Relaxed structures: CdZnO2

The amount of Ga in CdZnO2 was varied, by putting it in place of one Cd atom (site 1 of 3) in cells of 36 and 24 atoms. In each cell the atoms and the lattice relaxed.

CdZnO2 (Cm), relaxed in PBEsol (VASP):
{"group": "Cm", "cell": {"a": 12.472, "b": 3.383, "c": 8.175, "beta": 104.54}, "sites": [["Cd", "2a", 0.05, 0, 0.6194], ["Cd", "2a", 0.1117, 0, 0.2117], ["Cd", "2a", 0.2866, 0.5, 0.5619], ["O", "2a", 0.0013, 0.5, 0.1411], ["O", "2a", 0.0731, 0.5, 0.7972], ["O", "2a", 0.1785, 0, 0.4836], ["O", "2a", 0.2463, 0, 0.0809], ["O", "2a", 0.3547, 0.5, 0.8358], ["O", "2a", 0.4029, 0.5, 0.3989], ["Zn", "2a", 0.2274, 0.5, 0.9467], ["Zn", "2a", 0.3859, 0, 0.2642], ["Zn", "2a", 0.4422, 0, 0.8981]]}

CdZnO2 (Cm), relaxed in revTPSS (VASP):
{"group": "Cm", "cell": {"a": 12.508, "b": 3.405, "c": 8.216, "beta": 104.13}, "sites": [["Cd", "2a", 0.0482, 0, 0.6203], ["Cd", "2a", 0.112, 0, 0.2114], ["Cd", "2a", 0.2858, 0.5, 0.5623], ["O", "2a", 0.0014, 0.5, 0.1409], ["O", "2a", 0.0741, 0.5, 0.7983], ["O", "2a", 0.1776, 0, 0.4833], ["O", "2a", 0.2473, 0, 0.0799], ["O", "2a", 0.3558, 0.5, 0.8352], ["O", "2a", 0.4029, 0.5, 0.3981], ["Zn", "2a", 0.2279, 0.5, 0.9466], ["Zn", "2a", 0.3855, 0, 0.2643], ["Zn", "2a", 0.4422, 0, 0.8988]]}

Ga substituting for Cd (site 1 of 3) in CdZnO2 (Cm), 11.1% Ga, relaxed in PBEsol (VASP):
36
Lattice="-6.1566 5.0623 0.0021 6.1566 5.0623 -0.0021 2.0268 0 -7.8929" pbc="T T T"
Zn 5.324 3.371 -7.5
Zn -0.879 5.062 -7.487
Zn 5.324 6.753 -7.5
Zn 2.528 1.677 -7.088
Zn 2.531 5.062 -7.075
Zn 2.528 8.448 -7.088
O 3.515 3.372 -6.632
O -2.676 5.062 -6.619
O 3.515 6.752 -6.632
O 0.713 1.666 -6.266
O 0.712 5.062 -6.304
O 0.713 8.459 -6.266
Cd 0.643 3.384 -4.89
Cd 0.643 6.741 -4.89
Cd 6.726 5.062 -4.84
Cd -2.398 5.062 -4.45
Cd 3.762 3.415 -4.432
Cd 3.762 6.709 -4.432
O -1.238 3.352 -3.826
O -1.238 6.773 -3.826
O 4.938 5.062 -3.491
O 1.983 3.358 -3.113
O -4.174 5.062 -3.146
O 1.983 6.766 -3.113
Zn 1.906 1.665 -2.093
Zn 2.011 5.062 -2.103
Zn 1.906 8.46 -2.093
Cd -0.931 3.387 -1.691
Cd -0.931 6.738 -1.691
Ga 5.255 5.062 -1.649
O 0.108 1.496 -1.157
O 0.108 8.628 -1.157
O 0.325 5.062 -1.115
O 3.564 5.062 -0.772
O -2.889 3.372 -0.659
O -2.889 6.753 -0.659

Ga substituting for Cd (site 1 of 3) in CdZnO2 (Cm), 16.7% Ga, relaxed in PBEsol (VASP):
24
Lattice="-6.1106 1.6826 -0.0017 0.0069 6.7559 -0.0026 2.0049 -3.3729 -7.8686" pbc="T T T"
Zn -0.816 -1.679 -7.466
Zn -0.82 1.681 -7.504
Zn -3.585 -0.024 -7.084
Zn -3.619 3.405 -7.042
O -2.645 1.699 -6.701
O -2.599 5.06 -6.589
O 0.73 -1.664 -6.25
O 0.689 1.674 -6.235
Cd 0.614 3.398 -4.868
Cd 0.575 -0.008 -4.82
Cd -2.353 1.625 -4.497
Cd -2.445 5.115 -4.377
O -1.29 3.38 -3.846
O -1.213 -0.017 -3.487
O -4.098 1.677 -3.146
O -4.23 5.074 -3.024
Zn -4.191 3.332 -2.092
Zn -4.155 6.797 -2.075
Ga -0.897 -0.002 -1.651
Cd -0.878 3.389 -1.732
O 0.112 1.495 -1.167
O 0.151 5.271 -1.146
O -2.584 6.756 -0.772
O -2.824 3.363 -0.673

Ga substituting for Cd (site 1 of 3) in CdZnO2 (Cm), 16.7% Ga, relaxed in revTPSS (VASP):
24
Lattice="-6.1053 1.6966 -0.0225 0.0059 6.8083 -0.0061 1.978 -3.3952 -7.9078" pbc="T T T"
Zn -0.833 1.695 -7.568
Zn -0.828 -1.681 -7.519
Zn -3.588 -0.022 -7.145
Zn -3.637 3.445 -7.089
O -2.67 1.722 -6.771
O -2.616 5.107 -6.632
O 0.713 -1.671 -6.289
O 0.656 1.69 -6.262
Cd 0.588 3.436 -4.901
Cd 0.558 -0.009 -4.847
Cd -2.361 1.621 -4.559
Cd -2.493 5.166 -4.406
O -1.338 3.409 -3.88
O -1.235 -0.023 -3.499
O -4.105 1.685 -3.179
O -4.288 5.115 -3.028
Zn -4.171 3.349 -2.123
Zn -4.148 6.858 -2.096
Cd -0.838 3.415 -1.765
Ga -0.896 -0.001 -1.659
O 0.115 1.499 -1.171
O 0.147 5.322 -1.141
O -2.586 6.811 -0.78
O -2.807 3.388 -0.693
